Tetragonal Al3PAs2 from first principles

Al3PAs2 was derived from In3PAs2 (I-4m2; itself made from InAs by substitution) by replacing In by Al.

Structure relaxed by PBE in the program VASP. Also run on that structure: the hybrid r2SCAN0 (VASP) and mBJ (VASP). Relaxed separately: the machine-learned potential PET-OMAD-S.

Computing times, on virtual CPUs of a shared server
Method | k-points | One run
PBE (VASP) | 7×7×7 | 84 s on 1 CPU
mBJ (VASP) | 7×7×7 | 3.7 min on 1 CPU
r2SCAN0 (VASP) | 4×4×4 | 5.6 min on 4 CPUs
PET-OMAD-S | n/a | under 1 s on 1 CPU
One run is the wall time to compute the 6-atom cell from scratch, at fixed geometry with those k-points, plus any analysis of its bands, orbitals and charges, which differs between methods.

The formation energy's elemental references include orthorhombic P. The hardness isn't simulated, but is estimated as 0.151 times the shear modulus, by Teter's empirical rule. In tests on known covalent crystals, that was typically within 20% of the measured hardness, and at times 50% off. It leaves out the hardening of real samples by alloying, dopants and other defects.

The crystal is tetragonal (I-4m2). Its primitive cell in extended XYZ format, in Å:
6
Lattice="0 -3.9996 0 -3.9996 0 0 1.9998 -1.9998 -8.4791" pbc="T T T"
P -2 -2 0
As 0 -4 -2.791
As -2 -2 -5.688
Al 0 -2 -4.24
Al -2 -4 -7.136
Al -2 -4 -1.343

Band gap (eV): PBE gives 1.49, r2SCAN0 gives 3.02, mBJ gives 2.23
Formation energy (eV/atom): PBE gives −0.529, PET-OMAD-S gives −0.473
Volume per atom (Å³): PBE gives 22.61, PET-OMAD-S gives 22.04
Mean static permittivity: PBE gives 11.2
Bulk modulus (GPa): PBE gives 72, PET-OMAD-S gives 72
Vickers hardness estimate (GPa): PBE gives 6.4, PET-OMAD-S gives 5.6

In PBE the gap is indirect; the valence edge is mainly As p and P p.

At 0 K, PBE finds no imaginary vibration at the zone centre.